Relaxed structures: ZrMoPBr

In ZrMoPBr, every Mo atom was replaced by Ru or W. Each began in the structure of ZrMoPBr, and the atoms and the lattice relaxed within its symmetry.

ZrMoPBr (Pmm2), unstable to distortion according to a learned potential, relaxed in PBE (VASP):
{"group": "Pmm2", "cell": {"a": 3.372, "b": 3.547, "c": 7.224}, "sites": [["Br", "1b", 0, 0.5, 0.9762], ["Mo", "1a", 0, 0, 0.4417], ["P", "1d", 0.5, 0.5, 0.4959], ["Zr", "1c", 0.5, 0, 0.7528]]}
